Relaxed structures: PtInF6

One point defect at a time was put into PtInF6: F vacancy (site 1 of 3); F vacancy (site 2 of 3); Pt vacancy. The perfect cell has 32 atoms. Its lattice was held, and the atoms relaxed.

PtInF6 (P-1), relaxed in r2SCAN:
{"group": "P-1", "cell": {"a": 5.053, "b": 5.128, "c": 5.616, "alpha": 89.47, "beta": 64.14, "gamma": 61.78}, "sites": [["F", "2i", 0.1406, 0.0994, 0.2488], ["F", "2i", 0.1605, 0.2374, 0.7569], ["F", "2i", 0.486, 0.4108, 0.2606], ["In", "1g", 0, 0.5, 0.5], ["Pt", "1a", 0, 0, 0]]}

PtInF6 (P-1), relaxed in r2SCAN+D3(BJ):
{"group": "P-1", "cell": {"a": 4.977, "b": 5.079, "c": 5.597, "alpha": 89.41, "beta": 64.53, "gamma": 61.77}, "sites": [["F", "2i", 0.1459, 0.0946, 0.25], ["F", "2i", 0.1679, 0.2366, 0.757], ["F", "2i", 0.4871, 0.4178, 0.2598], ["In", "1g", 0, 0.5, 0.5], ["Pt", "1a", 0, 0, 0]]}

A neutral F vacancy (site 1 of 3) in PtInF6 (P-1), 32-atom cell, relaxed in r2SCAN:
31
Lattice="4.8715 3.2709 4.8931 -5.2347 3.2253 4.9165 0.2442 -9.0364 -0.0257" pbc="T T T"
Pt 0.465 -8.8 0.264
F -0.682 -7.516 1.265
F -0.529 -1.066 1.538
In 0.094 -2.914 2.417
In -2.659 1.573 2.587
F 2.814 -0.09 3.203
F -1.623 -3.295 3.26
F -1.295 -5.971 3.551
F 0.991 -4.503 3.681
F -1.815 0.118 3.741
F 0.787 1.807 3.748
F 3.446 -2.661 3.887
F 0.648 -1.696 4.137
F -4.007 2.072 4.17
Pt -2.714 -1.276 4.851
Pt 2.389 -1.253 4.892
Pt -0.077 3.196 4.85
F 4.157 -0.762 5.627
F -0.839 -4.522 5.891
F -3.616 -2.633 5.981
F 1.353 0.098 5.984
F -0.904 1.82 5.985
F 1.409 3.399 6.146
F -1.274 -1.11 6.233
F 1.77 -2.627 6.383
F -3.353 0.724 6.646
In -2.751 -4.25 6.995
In -0.282 0.301 7.352
F -1.627 -3.077 8.163
F 0.762 1.835 8.314
F 0.668 -1.006 8.687

A neutral F vacancy (site 1 of 3) in PtInF6 (P-1), 32-atom cell, relaxed in PBEsol:
31
Lattice="5.0407 3.2955 4.8126 -5.4085 3.2635 4.8182 0.2656 -9.2188 0.0384" pbc="T T T"
Pt 0.548 -8.962 0.346
F -0.664 -7.701 1.285
F -0.407 -1.057 1.579
In 0.017 -3.005 2.41
In -2.702 1.611 2.529
F 2.814 -0.138 3.177
F -1.721 -3.168 3.309
F -1.329 -6.112 3.531
F 0.889 -4.588 3.674
F 3.56 -2.709 3.721
F -1.891 0.112 3.705
F 0.817 1.879 3.721
F 0.736 -1.789 4.052
F -4.07 2.166 4.116
Pt -2.727 -1.328 4.791
Pt 2.475 -1.342 4.797
Pt -0.12 3.242 4.798
F 4.216 -0.848 5.565
F -0.92 -4.688 5.87
F -3.604 -2.717 5.879
F 1.425 -0.001 5.923
F -0.876 1.811 5.944
F -1.257 -1.147 6.13
F 1.386 3.492 6.115
F 1.991 -2.71 6.26
F -3.64 0.385 6.345
In -2.864 -4.392 6.943
In -0.205 0.262 7.252
F -1.68 -3.259 8.089
F 0.861 1.783 8.251
F 0.7 -1.098 8.583

A neutral F vacancy (site 1 of 3) in PtInF6 (P-1), 32-atom cell, relaxed in r2SCAN+D3(BJ):
31
Lattice="4.802 3.2553 4.9044 -5.1518 3.1947 4.9297 0.2268 -8.9491 -0.0413" pbc="T T T"
Pt 0.437 -8.714 0.24
F -0.675 -4 0.734
F -0.682 -7.422 1.258
F -0.556 -1.06 1.524
In 0.131 -2.879 2.408
In -2.636 1.544 2.589
F -1.588 -3.286 3.236
F 2.836 -0.074 3.241
F -1.297 -5.899 3.535
F 1.031 -4.463 3.66
F -1.777 0.105 3.743
F 0.765 1.757 3.74
F 3.381 -2.657 3.954
F 0.607 -1.651 4.149
F -3.965 2.017 4.185
Pt -0.057 3.168 4.839
Pt -2.706 -1.263 4.858
Pt 2.347 -1.22 4.919
F -0.798 -4.445 5.875
F -3.613 -2.604 6
F 1.326 0.145 5.995
F -0.921 1.823 5.97
F 1.428 3.347 6.127
F -1.27 -1.117 6.245
F 1.677 -2.584 6.397
F -3.225 0.818 6.722
In -2.71 -4.219 6.984
In -0.325 0.318 7.362
F -1.606 -3.033 8.164
F 0.713 1.858 8.317
F 0.665 -0.976 8.686

A neutral F vacancy (site 2 of 3) in PtInF6 (P-1), 32-atom cell, relaxed in r2SCAN:
31
Lattice="4.8715 3.2709 4.8931 -5.2347 3.2253 4.9165 0.2442 -9.0364 -0.0257" pbc="T T T"
F -0.781 -7.632 0.996
F -0.733 -1.266 1.279
In 0.078 -2.946 2.443
In 2.411 1.321 2.733
F 0.537 1.463 3.315
F -1.66 -3.001 3.409
F -1.368 -5.941 3.532
F 3.419 -2.278 3.524
F 0.936 -4.406 3.699
F 0.772 -1.327 3.661
F -1.96 0.118 3.762
F 3.43 -5.988 3.875
Pt 2.455 -0.916 4.608
Pt 0.108 -5.781 4.861
Pt 5.075 -5.731 4.898
Pt -2.538 -1.396 4.961
F 4.127 -0.672 5.626
F 1.478 0.304 5.858
F -0.965 1.833 6.005
F -3.616 3.421 5.952
F -3.11 -2.87 6.151
F 1.721 -2.712 6.231
F -1.022 -1.154 6.236
F 1.352 3.342 6.228
F -3.463 0.324 6.312
F -1.01 4.465 6.908
In -0.128 0.41 7.246
In 2.195 4.883 7.394
F 0.502 -1.139 8.564
F 0.816 1.682 8.569
F 0.596 5.151 8.88

A neutral F vacancy (site 2 of 3) in PtInF6 (P-1), 32-atom cell, relaxed in PBEsol:
31
Lattice="5.0407 3.2955 4.8126 -5.4085 3.2635 4.8182 0.2656 -9.2188 0.0384" pbc="T T T"
F -0.774 -7.897 1.159
F -0.719 -1.39 1.245
In 0.06 -2.996 2.443
In 2.562 1.253 2.736
F 3.538 -2.281 3.441
F 0.757 1.816 3.45
F -1.638 -2.908 3.517
F -1.428 -6.118 3.588
F 0.884 -1.331 3.55
F -2.094 0.114 3.716
F 3.656 -6.201 3.797
F 0.813 -4.482 3.774
Pt 2.548 -0.958 4.544
Pt -0.185 3.264 4.827
Pt 5.007 3.301 4.841
Pt -2.629 -1.44 4.899
F 4.188 -0.763 5.614
F 1.539 0.216 5.807
F -0.929 1.765 5.882
F -3.807 3.458 5.918
F -3.128 -2.942 6.058
F 1.952 -2.821 6.087
F -1.066 -1.175 6.123
F 1.336 3.377 6.113
F -3.648 0.074 6.202
F -0.888 -4.758 6.491
In -0.114 0.337 7.175
In 2.278 4.926 7.238
F 0.504 -1.201 8.464
F 0.855 1.636 8.467
F 0.603 5.212 8.595

A neutral F vacancy (site 2 of 3) in PtInF6 (P-1), 32-atom cell, relaxed in r2SCAN+D3(BJ):
31
Lattice="4.802 3.2553 4.9044 -5.1518 3.1947 4.9297 0.2268 -8.9491 -0.0413" pbc="T T T"
F -0.774 -7.526 0.965
F -0.757 -1.243 1.283
In 0.064 -2.922 2.436
In 2.377 1.31 2.745
F 0.492 1.447 3.297
F -1.689 -2.994 3.375
F -1.375 -5.846 3.533
F 3.351 -2.294 3.54
F 0.948 -4.351 3.702
F 0.725 -1.307 3.673
F -1.897 0.115 3.773
F 3.355 -5.9 3.864
Pt 2.415 -0.905 4.606
Pt 0.101 -5.711 4.865
Pt 4.994 -5.659 4.895
Pt -2.505 -1.383 4.968
F 4.089 -0.67 5.618
F 1.464 0.346 5.839
F -0.977 1.84 6.036
F -3.531 3.371 5.972
F -3.109 -2.841 6.159
F 1.671 -2.65 6.244
F -0.991 -1.167 6.25
F 1.361 3.305 6.245
F -3.388 0.349 6.331
F -0.959 4.477 6.925
In -0.116 0.411 7.254
In 2.175 4.855 7.415
F 0.538 -1.124 8.572
F 0.786 1.71 8.577
F 0.594 5.08 8.921

A neutral Pt vacancy in PtInF6 (P-1), 32-atom cell, relaxed in r2SCAN:
{"group": "P-1", "cell": {"a": 7.64, "b": 7.873, "c": 9.04, "alpha": 64.58, "beta": 65.63, "gamma": 81.29}, "sites": [["F", "2i", 0.0285, 0.2258, 0.425], ["F", "2i", 0.0327, 0.247, 0.7429], ["F", "2i", 0.0628, 0.2392, 0.1031], ["F", "2i", 0.2279, 0.5564, 0.7315], ["F", "2i", 0.2316, 0.5542, 0.4301], ["F", "2i", 0.2353, 0.5738, 0.0463], ["F", "2i", 0.2671, 0.9369, 0.2688], ["F", "2i", 0.2823, 0.9534, 0.5603], ["F", "2i", 0.3444, 0.9952, 0.8785], ["F", "2i", 0.4189, 0.3181, 0.2511], ["F", "2i", 0.4666, 0.3109, 0.9277], ["F", "2i", 0.476, 0.2861, 0.5651], ["In", "1c", 0, 0.5, 0], ["In", "1d", 0.5, 0, 0], ["In", "2i", 0.232, 0.2412, 0.5287], ["Pt", "1e", 0.5, 0.5, 0], ["Pt", "2i", 0.2489, 0.7498, 0.5004]]}

A neutral Pt vacancy in PtInF6 (P-1), 32-atom cell, relaxed in PBEsol:
{"group": "P-1", "cell": {"a": 7.709, "b": 7.945, "c": 9.223, "alpha": 64.68, "beta": 66.05, "gamma": 83.74}, "sites": [["F", "2i", 0.0222, 0.2348, 0.4192], ["F", "2i", 0.0359, 0.2424, 0.7306], ["F", "2i", 0.0508, 0.2418, 0.0977], ["F", "2i", 0.2272, 0.5634, 0.7297], ["F", "2i", 0.2398, 0.5684, 0.0484], ["F", "2i", 0.2453, 0.56, 0.4286], ["F", "2i", 0.2754, 0.9597, 0.5607], ["F", "2i", 0.277, 0.9408, 0.2725], ["F", "2i", 0.3276, 0.9892, 0.901], ["F", "2i", 0.4196, 0.3209, 0.2476], ["F", "2i", 0.4591, 0.3086, 0.9359], ["F", "2i", 0.4734, 0.2639, 0.5686], ["In", "1c", 0, 0.5, 0], ["In", "1d", 0.5, 0, 0], ["In", "2i", 0.2309, 0.2503, 0.5157], ["Pt", "1e", 0.5, 0.5, 0], ["Pt", "2i", 0.2532, 0.7549, 0.5013]]}

A neutral Pt vacancy in PtInF6 (P-1), 32-atom cell, relaxed in r2SCAN+D3(BJ):
{"group": "P-1", "cell": {"a": 7.597, "b": 7.813, "c": 8.952, "alpha": 64.64, "beta": 65.46, "gamma": 80.46}, "sites": [["F", "2i", 0.0322, 0.222, 0.4265], ["F", "2i", 0.0334, 0.2423, 0.7508], ["F", "2i", 0.0662, 0.237, 0.1041], ["F", "2i", 0.2226, 0.5512, 0.4304], ["F", "2i", 0.2281, 0.552, 0.7316], ["F", "2i", 0.2329, 0.5758, 0.0478], ["F", "2i", 0.2622, 0.9355, 0.2673], ["F", "2i", 0.2875, 0.9483, 0.5604], ["F", "2i", 0.351, 0.9965, 0.8696], ["F", "2i", 0.4211, 0.3155, 0.2521], ["F", "2i", 0.4684, 0.3125, 0.9233], ["F", "2i", 0.4769, 0.2962, 0.5653], ["In", "1c", 0, 0.5, 0], ["In", "1d", 0.5, 0, 0], ["In", "2i", 0.2344, 0.2361, 0.5343], ["Pt", "1e", 0.5, 0.5, 0], ["Pt", "2i", 0.2467, 0.7468, 0.4997]]}
